Relaxed structures: MgVGaO4

In MgVGaO4, every V atom was replaced by Cr, Co or Ni. Each began in the structure of MgVGaO4, and the atoms and the lattice relaxed within its symmetry.

MgVGaO4 (Imma), spin-polarized, relaxed in PBEsol (VASP):
{"group": "Imma", "cell": {"a": 5.781, "b": 5.879, "c": 8.407}, "sites": [["Ga", "4e", 0, 0.25, 0.1171], ["Mg", "4b", 0, 0, 0.5], ["O", "8h", 0, 0.01, 0.7484], ["O", "8i", 0.2416, 0.25, 0.5124], ["V", "4d", 0.25, 0.25, 0.75]]}

MgCrGaO4 (Imma), spin-polarized, not the ground state, relaxed in PBEsol (VASP):
{"group": "Imma", "cell": {"a": 5.803, "b": 5.878, "c": 8.28}, "sites": [["Cr", "4a", 0, 0, 0], ["Ga", "4e", 0, 0.25, 0.6356], ["Mg", "4c", 0.25, 0.25, 0.25], ["O", "8h", 0, 0.0094, 0.2381], ["O", "8i", 0.234, 0.25, 0.9997]]}

MgCoGaO4 (Imma), relaxed in PBEsol (VASP):
{"group": "Imma", "cell": {"a": 5.704, "b": 5.788, "c": 8.163}, "sites": [["Co", "4a", 0, 0, 0], ["Ga", "4e", 0, 0.25, 0.64], ["Mg", "4c", 0.25, 0.25, 0.25], ["O", "8h", 0, 0.0108, 0.2338], ["O", "8i", 0.2267, 0.25, 0.9984]]}

MgNiGaO4 (Imma), spin-polarized, relaxed in PBEsol (VASP):
{"group": "Imma", "cell": {"a": 5.81, "b": 5.895, "c": 8.044}, "sites": [["Ga", "4e", 0, 0.25, 0.3602], ["Mg", "4d", 0.25, 0.25, 0.75], ["Ni", "4a", 0, 0, 0], ["O", "8h", 0, 0.0126, 0.7655], ["O", "8i", 0.2323, 0.25, 0.0038]]}
